Relaxed structures: C32H16B2Co2O8

A uniaxial stress strained C32H16B2Co2O8 along [100]. Positive strain is tensile. The atoms and the rest of the lattice relaxed, so that the only stress is the imposed one.

C32H16B2Co2O8 (P-1), +2.4% uniaxial strain along [100], relaxed in rVV10 (doubtful: the result may have an error that comes from the set-up or the analysis):
{"group": "P-1", "cell": {"a": 9.458, "b": 12.234, "c": 12.556, "alpha": 101.1, "beta": 93.44, "gamma": 102.57}, "sites": [["B", "2i", 0.1472, 0.7058, 0.1365], ["B", "2i", 0.3732, 0.7284, 0.4144], ["C", "2i", 0.0234, 0.8295, 0.4988], ["C", "2i", 0.0341, 0.5538, 0.7394], ["C", "2i", 0.042, 0.5991, 0.1597], ["C", "2i", 0.0458, 0.8426, 0.6128], ["C", "2i", 0.0496, 0.1439, 0.1071], ["C", "2i", 0.059, 0.287, 0.9992], ["C", "2i", 0.0706, 0.5354, 0.2385], ["C", "2i", 0.085, 0.7618, 0.0506], ["C", "2i", 0.0944, 0.9074, 0.9393], ["C", "2i", 0.0996, 0.4356, 0.8968], ["C", "2i", 0.125, 0.7923, 0.4344], ["C", "2i", 0.1265, 0.2416, 0.0774], ["C", "2i", 0.1593, 0.8608, 0.0161], ["C", "2i", 0.1676, 0.8177, 0.661], ["C", "2i", 0.1739, 0.585, 0.7975], ["C", "2i", 0.2062, 0.5264, 0.8766], ["C", "2i", 0.2515, 0.7657, 0.4794], ["C", "2i", 0.2678, 0.7787, 0.594], ["C", "2i", 0.2992, 0.7501, 0.2037], ["C", "2i", 0.2999, 0.3928, 0.4958], ["C", "2i", 0.304, 0.3698, 0.3819], ["C", "2i", 0.3141, 0.9804, 0.2984], ["C", "2i", 0.3187, 0.2433, 0.7824], ["C", "2i", 0.3752, 0.7406, 0.2943], ["C", "2i", 0.4016, 0.3631, 0.5622], ["C", "2i", 0.4104, 0.3195, 0.3359], ["C", "2i", 0.4123, 0.0603, 0.6178], ["C", "2i", 0.4557, 0.5665, 0.1434], ["C", "2i", 0.4763, 0.0234, 0.8312], ["C", "2i", 0.4867, 0.7083, 0.5954], ["C", "2i", 0.4885, 0.6898, 0.4808], ["C", "2i", 0.4928, 0.7443, 0.0271], ["Co", "2i", 0.447, 0.8997, 0.2667], ["Co", "2i", 0.4917, 0.7178, 0.1647], ["H", "2i", 0.0095, 0.6003, 0.6775], ["H", "2i", 0.0331, 0.1279, 0.3364], ["H", "2i", 0.0728, 0.1511, 0.5382], ["H", "2i", 0.102, 0.1064, 0.1659], ["H", "2i", 0.1066, 0.7828, 0.3464], ["H", "2i", 0.1536, 0.9845, 0.9161], ["H", "2i", 0.1782, 0.559, 0.2843], ["H", "2i", 0.1865, 0.8269, 0.749], ["H", "2i", 0.2169, 0.4333, 0.5317], ["H", "2i", 0.224, 0.3916, 0.3287], ["H", "2i", 0.2378, 0.2834, 0.1121], ["H", "2i", 0.257, 0.6547, 0.7808], ["H", "2i", 0.2706, 0.9011, 0.0518], ["H", "2i", 0.3128, 0.5486, 0.9231], ["H", "2i", 0.3983, 0.3816, 0.6502], ["H", "2i", 0.4177, 0.3025, 0.2483], ["O", "2i", 0.1461, 0.3823, 0.9744], ["O", "2i", 0.1963, 0.2148, 0.7511], ["O", "2i", 0.2277, 0.034, 0.3117], ["O", "2i", 0.3245, 0.0425, 0.5449], ["O", "2i", 0.3848, 0.756, 0.6496], ["O", "2i", 0.4213, 0.9714, 0.8913], ["O", "2i", 0.4314, 0.468, 0.1322], ["O", "2i", 0.4958, 0.7622, 0.9403]]}

C32H16B2Co2O8 (P-1), +2.4% uniaxial strain along [100], relaxed in r2SCAN+rVV10:
{"group": "P-1", "cell": {"a": 9.456, "b": 12.175, "c": 12.502, "alpha": 101.54, "beta": 93.16, "gamma": 102.62}, "sites": [["B", "2i", 0.1482, 0.7054, 0.1365], ["B", "2i", 0.374, 0.7285, 0.4137], ["C", "2i", 0.0264, 0.8302, 0.4994], ["C", "2i", 0.033, 0.5543, 0.741], ["C", "2i", 0.0431, 0.5988, 0.1594], ["C", "2i", 0.0481, 0.1445, 0.1051], ["C", "2i", 0.0486, 0.8438, 0.6133], ["C", "2i", 0.0576, 0.2871, 0.9974], ["C", "2i", 0.0715, 0.5347, 0.2371], ["C", "2i", 0.0861, 0.7616, 0.0513], ["C", "2i", 0.0956, 0.9065, 0.9404], ["C", "2i", 0.098, 0.4349, 0.8961], ["C", "2i", 0.1248, 0.2417, 0.0749], ["C", "2i", 0.1274, 0.7928, 0.4347], ["C", "2i", 0.1604, 0.8601, 0.0165], ["C", "2i", 0.17, 0.8192, 0.661], ["C", "2i", 0.1724, 0.5845, 0.7981], ["C", "2i", 0.2047, 0.5253, 0.8759], ["C", "2i", 0.2532, 0.7666, 0.4792], ["C", "2i", 0.2698, 0.7802, 0.5937], ["C", "2i", 0.3001, 0.7499, 0.2032], ["C", "2i", 0.3007, 0.3913, 0.4957], ["C", "2i", 0.3052, 0.3672, 0.3818], ["C", "2i", 0.3145, 0.9761, 0.2985], ["C", "2i", 0.324, 0.2436, 0.7837], ["C", "2i", 0.376, 0.7395, 0.2933], ["C", "2i", 0.4017, 0.3624, 0.5622], ["C", "2i", 0.4113, 0.3166, 0.3361], ["C", "2i", 0.4164, 0.0621, 0.6189], ["C", "2i", 0.4533, 0.5673, 0.1422], ["C", "2i", 0.4779, 0.027, 0.83], ["C", "2i", 0.4865, 0.7105, 0.5951], ["C", "2i", 0.4887, 0.6908, 0.4805], ["C", "2i", 0.4894, 0.7434, 0.0287], ["Co", "2i", 0.4462, 0.8971, 0.2665], ["Co", "2i", 0.4893, 0.7173, 0.1645], ["H", "2i", 0.0087, 0.6012, 0.6798], ["H", "2i", 0.0301, 0.1267, 0.3356], ["H", "2i", 0.0694, 0.1506, 0.5371], ["H", "2i", 0.1005, 0.107, 0.1632], ["H", "2i", 0.1094, 0.7827, 0.3466], ["H", "2i", 0.1545, 0.9833, 0.9168], ["H", "2i", 0.1789, 0.5581, 0.2822], ["H", "2i", 0.1887, 0.8286, 0.749], ["H", "2i", 0.218, 0.432, 0.5314], ["H", "2i", 0.2259, 0.3885, 0.3284], ["H", "2i", 0.2358, 0.2834, 0.1087], ["H", "2i", 0.2554, 0.6541, 0.7816], ["H", "2i", 0.2715, 0.9001, 0.0515], ["H", "2i", 0.3111, 0.5465, 0.9217], ["H", "2i", 0.3983, 0.3818, 0.6503], ["H", "2i", 0.4191, 0.2986, 0.2485], ["O", "2i", 0.1439, 0.3814, 0.9722], ["O", "2i", 0.2028, 0.2154, 0.7523], ["O", "2i", 0.2278, 0.0285, 0.3121], ["O", "2i", 0.3301, 0.0429, 0.5459], ["O", "2i", 0.3857, 0.7585, 0.6488], ["O", "2i", 0.4237, 0.9757, 0.8903], ["O", "2i", 0.4301, 0.4691, 0.1305], ["O", "2i", 0.4908, 0.7613, 0.9424]]}

C32H16B2Co2O8 (P-1), +3.6% uniaxial strain along [100], other dimensions held, relaxed in rVV10 (doubtful: the result may have an error that comes from the set-up or the analysis):
{"group": "P-1", "cell": {"a": 9.569, "b": 12.407, "c": 12.604, "alpha": 100.85, "beta": 92.89, "gamma": 103.16}, "sites": [["B", "2i", 0.1469, 0.7057, 0.1365], ["B", "2i", 0.3687, 0.7286, 0.4131], ["C", "2i", 0.0236, 0.8281, 0.498], ["C", "2i", 0.0312, 0.5561, 0.7442], ["C", "2i", 0.0426, 0.5991, 0.1588], ["C", "2i", 0.0446, 0.8406, 0.6113], ["C", "2i", 0.0466, 0.1436, 0.1035], ["C", "2i", 0.0575, 0.2859, 0.9962], ["C", "2i", 0.0719, 0.5338, 0.2346], ["C", "2i", 0.0857, 0.762, 0.0519], ["C", "2i", 0.0966, 0.9064, 0.9413], ["C", "2i", 0.0981, 0.4346, 0.8957], ["C", "2i", 0.1237, 0.2402, 0.0732], ["C", "2i", 0.1239, 0.7914, 0.4337], ["C", "2i", 0.1602, 0.8598, 0.017], ["C", "2i", 0.164, 0.8152, 0.6589], ["C", "2i", 0.1704, 0.5858, 0.7998], ["C", "2i", 0.2036, 0.5255, 0.8758], ["C", "2i", 0.2479, 0.7646, 0.478], ["C", "2i", 0.2631, 0.7766, 0.592], ["C", "2i", 0.297, 0.7499, 0.2031], ["C", "2i", 0.3076, 0.3882, 0.4975], ["C", "2i", 0.3119, 0.9773, 0.2963], ["C", "2i", 0.314, 0.3681, 0.3844], ["C", "2i", 0.3247, 0.2408, 0.7842], ["C", "2i", 0.3713, 0.7408, 0.2934], ["C", "2i", 0.4075, 0.3589, 0.5632], ["C", "2i", 0.4194, 0.0596, 0.6191], ["C", "2i", 0.4206, 0.3206, 0.3386], ["C", "2i", 0.4531, 0.569, 0.143], ["C", "2i", 0.4787, 0.7076, 0.5933], ["C", "2i", 0.4789, 0.0249, 0.8321], ["C", "2i", 0.4822, 0.6911, 0.4794], ["C", "2i", 0.489, 0.7435, 0.0265], ["Co", "2i", 0.4435, 0.8983, 0.2653], ["Co", "2i", 0.4876, 0.7186, 0.1641], ["H", "2i", 0.0059, 0.604, 0.6848], ["H", "2i", 0.0334, 0.13, 0.338], ["H", "2i", 0.0706, 0.1522, 0.5387], ["H", "2i", 0.0978, 0.1062, 0.1616], ["H", "2i", 0.1068, 0.7825, 0.3461], ["H", "2i", 0.1562, 0.9824, 0.9173], ["H", "2i", 0.179, 0.5565, 0.2787], ["H", "2i", 0.1817, 0.824, 0.7465], ["H", "2i", 0.224, 0.426, 0.5332], ["H", "2i", 0.2343, 0.2811, 0.1066], ["H", "2i", 0.2356, 0.3901, 0.3318], ["H", "2i", 0.2523, 0.6559, 0.7836], ["H", "2i", 0.2709, 0.8991, 0.0512], ["H", "2i", 0.3099, 0.5465, 0.9202], ["H", "2i", 0.4023, 0.3752, 0.6507], ["H", "2i", 0.4295, 0.3058, 0.2515], ["O", "2i", 0.1446, 0.3802, 0.9709], ["O", "2i", 0.2035, 0.2119, 0.7537], ["O", "2i", 0.2269, 0.0299, 0.3101], ["O", "2i", 0.335, 0.0384, 0.545], ["O", "2i", 0.3771, 0.7532, 0.6473], ["O", "2i", 0.4229, 0.9725, 0.8916], ["O", "2i", 0.4308, 0.4718, 0.1316], ["O", "2i", 0.4926, 0.7596, 0.9393]]}
